Orthorhombic MnCo3Ge2O8 from first principles

The starting structure is that of Co2SiO4 (Imma), with the Co on one of its sites replaced by Mn, and Si replaced by Ge.

Method
VASP relaxed the atoms and the lattice in PBE+U, with PBE PAW potentials (O, Mn_pv, Co, Ge_d), a 520 eV cutoff, Gaussian smearing of 0.05 eV, U = 3.9 eV on Mn d, U = 3.32 eV on Co d and 5×5×5 k-points along the computed cell's own vectors. r2SCAN was run once at that geometry, with no U, from the same starting spins. The spins are collinear and spin–orbit coupling is left out, so no moment has an orbital part. An atom's moment is the part within a sphere round it, so the atoms' moments needn't add up to the cell's. In a test, such moments on V to Ni lay typically 0.2 to 0.4 μB from measured ordered moments. In a test, a search of spin orders like the one below ended with antiparallel spins for three in four known antiferromagnets, and with parallel ones for seven in eight ferromagnets.

Computing times, on virtual CPUs of a shared Intel Xeon server
Method | k-points | Work | Runs | Total CPU time
PBE+U (VASP) | 5×5×5 | 1 cell of 28 atoms, relaxed | 7 | 23 h
r2SCAN (VASP) | 5×5×5 | 1 cell of 28 atoms, fixed geometry | 1 | 16 h
A total includes any relaxation, mostly from another method's geometry, and further runs for band edges, spin states, other properties or references, whose cells and meshes can differ.

The PBE+U formation energy is against the pure elements, each relaxed by the same method but with no U on Mn or Co. It includes the fitted corrections of Wang et al. (2021) that the Materials Project uses: −0.687 eV for each O, −1.668 eV for each Mn and −1.638 eV for each Co. In a test on known compounds, such values lay typically 0.05 eV per atom from measured enthalpies, and over 0.18 in one case of ten. It doesn't show whether the crystal is stable against other compounds.

Results
Net spin moment of the 28-atom cell: PBE+U gives 4.00 μB, r2SCAN gives 4.00 μB
Formation energy: PBE+U gives −1.761 eV/atom
Volume: PBE+U gives 11.06 Å³ per atom

In PBE+U the state given has antiparallel spins that don't cancel, and a gap at the computed k-points. Its spins started with sizes of 5 μB on Mn and 4 μB on Co. The crystal was first relaxed from a start with parallel spins, and two other patterns of signs were then tried at that geometry. The lower lay 59 meV per atom of Co or Mn below the first state, so it was relaxed in its turn and is the one given. The first had parallel spins, with a net moment of 28.00 μB for this cell. An order that wasn't tried may lie lower. The relaxation kept the symmetry of the atoms and their starting spins. Any distortions of under 0.02 Å were then averaged out.

Structure
The crystal is orthorhombic (Imma). Its 28-atom cell in JSON:
{"lattice_angstrom": [[-3.0002, 6.0067, 4.295], [3.0002, -6.0067, 4.295], [3.0002, 6.0067, -4.295]], "species": ["O", "O", "O", "O", "O", "O", "O", "O", "O", "O", "O", "O", "O", "O", "O", "O", "Mn", "Mn", "Co", "Co", "Co", "Co", "Co", "Co", "Ge", "Ge", "Ge", "Ge"], "fractional": [[0.8725, 0.7448, 0.6197], [0.1275, 0.7472, 0.8723], [0.6251, 0.2528, 0.8803], [0.3749, 0.2552, 0.6277], [0.1275, 0.2552, 0.3803], [0.8725, 0.2528, 0.1277], [0.3749, 0.7472, 0.1197], [0.6251, 0.7448, 0.3723], [0.7426, 0.7444, 0.9982], [0.2574, 0.2556, 0.0018], [0.2461, 0.7444, 0.5018], [0.7539, 0.2556, 0.4982], [0.9678, 0.2178, 0.75], [0.0322, 0.7822, 0.25], [0.4815, 0.7315, 0.75], [0.5185, 0.2685, 0.25], [0.0, 0.0, 0.0], [0.5, 0.0, 0.5], [0.8784, 0.5, 0.8784], [0.1216, 0.0, 0.6216], [0.1216, 0.5, 0.1216], [0.8784, 0.0, 0.3784], [0.2723, 0.0223, 0.25], [0.7277, 0.9777, 0.75], [0.5033, 0.3836, 0.1196], [0.4967, 0.6164, 0.8804], [0.764, 0.3836, 0.3804], [0.236, 0.6164, 0.6196]]}

Spin moments in μB, in the same order of atoms:
PBE+U: 0.02 0.02 0.02 0.02 −0.03 −0.03 −0.03 −0.03 0.01 0.01 0.01 0.01 −0.05 −0.05 −0.01 −0.01 4.60 4.60 2.73 2.73 −2.73 −2.73 −2.71 −2.71 0.01 0.01 0.01 0.01
r2SCAN: 0.03 0.03 0.03 0.03 −0.03 −0.03 −0.03 −0.03 0.02 0.02 0.02 0.02 −0.06 −0.06 −0.02 −0.02 4.50 4.50 2.69 2.69 −2.68 −2.68 −2.67 −2.67 0.01 0.01 0.01 0.01